Orthorhombic Ho5Fe2C7 from first principles

The starting structure is that of Lu5Re2C7 (Cmmm), with Lu replaced by Ho, and Re replaced by Fe.

Method
VASP relaxed the atoms and the lattice in PBE, with PBE PAW potentials (C, Fe_pv, Ho_3), a 520 eV cutoff, Gaussian smearing of 0.1 eV and 4×4×4 k-points along the computed cell's own vectors. The spins are collinear and spin–orbit coupling is left out, so no moment has an orbital part. An atom's moment is the part within a sphere round it, so the atoms' moments needn't add up to the cell's. In a test, such moments on V to Ni lay typically 0.2 to 0.4 μB from measured ordered moments. In a test, a search of spin orders like the one below ended with antiparallel spins for three in four known antiferromagnets, and with parallel ones for seven in eight ferromagnets.

Computing times, on virtual CPUs of a shared Intel Xeon server
Method | k-points | Work | Runs | Total CPU time
PBE (VASP) | 4×4×4 | 1 cell of 28 atoms, relaxed | 9 | 12 h
A total includes any relaxation, mostly from another method's geometry, and further runs for band edges, spin states, other properties or references, whose cells and meshes can differ.

The 4f electrons of Ho are frozen in the core, as in Ho³⁺, so no computed moment includes theirs. By Hund's rules the free ion has 10 μB, from spin and orbit together, and a crystal's field can lower that. The PBE formation energy is against the pure elements, each relaxed by the same method, and has no fitted corrections. In a test on known compounds, such values lay typically 0.05 eV per atom from measured enthalpies, and over 0.18 in one case of ten. It doesn't show whether the crystal is stable against other compounds.

Structure
The crystal is orthorhombic (Cmmm). Its 28-atom cell in JSON:
{"lattice_angstrom": [[0.0, 0.0, -6.9425], [-7.6767, 0.0, 0.0], [-3.8384, 7.0542, 0.0]], "species": ["C", "C", "C", "C", "C", "C", "C", "C", "C", "C", "C", "C", "C", "C", "Fe", "Fe", "Fe", "Fe", "Ho", "Ho", "Ho", "Ho", "Ho", "Ho", "Ho", "Ho", "Ho", "Ho"], "fractional": [[0.0, 0.8241, 0.0], [0.0, 0.1759, 0.0], [0.0, 0.0, 0.0], [0.75, 0.3667, 0.2666], [0.75, 0.6333, 0.7334], [0.0, 0.0, 0.5], [0.0, 0.5, 0.5], [0.5, 0.8241, 0.0], [0.5, 0.1759, 0.0], [0.5, 0.0, 0.0], [0.25, 0.3667, 0.2666], [0.25, 0.6333, 0.7334], [0.5, 0.0, 0.5], [0.5, 0.5, 0.5], [0.0, 0.2879, 0.4242], [0.0, 0.7121, 0.5758], [0.5, 0.2879, 0.4242], [0.5, 0.7121, 0.5758], [0.75, 0.9273, 0.7343], [0.75, 0.0727, 0.2657], [0.75, 0.6616, 0.2657], [0.75, 0.3384, 0.7343], [0.0, 0.5, 0.0], [0.25, 0.9273, 0.7343], [0.25, 0.0727, 0.2657], [0.25, 0.6616, 0.2657], [0.25, 0.3384, 0.7343], [0.5, 0.5, 0.0]]}

Spin moments in μB, without the 4f electrons of Ho, in the same order of atoms:
PBE: 0.00 0.00 0.00 0.00 0.00 0.00 0.00 0.00 0.00 0.00 0.00 0.00 0.00 0.00 1.10 −1.10 −1.10 1.10 0.00 0.00 0.00 0.00 0.00 0.00 0.00 0.00 0.00 0.00

Results
Net spin moment of the 28-atom cell, without the 4f electrons of Ho: PBE gives 0.00 μB
Formation energy: PBE gives −0.257 eV/atom
Volume: PBE gives 13.43 Å³ per atom

In PBE the state given has antiparallel spins that cancel, and no gap or one of under 0.1 eV. Its spins started with sizes of 3 μB on Fe. The cell was doubled to hold this order. The crystal was first relaxed from a start with parallel spins, and two other patterns of signs were then tried at that geometry. The lower lay 8 meV per atom of Fe below the first state, so it was relaxed in its turn and is the one given. The first had no atom with a moment of 0.1 μB or more, with a net moment of 0.00 μB for this cell. So small a difference leaves the true order open. The relaxation kept the symmetry of the atoms and their starting spins. Any distortions of under 0.02 Å were then averaged out.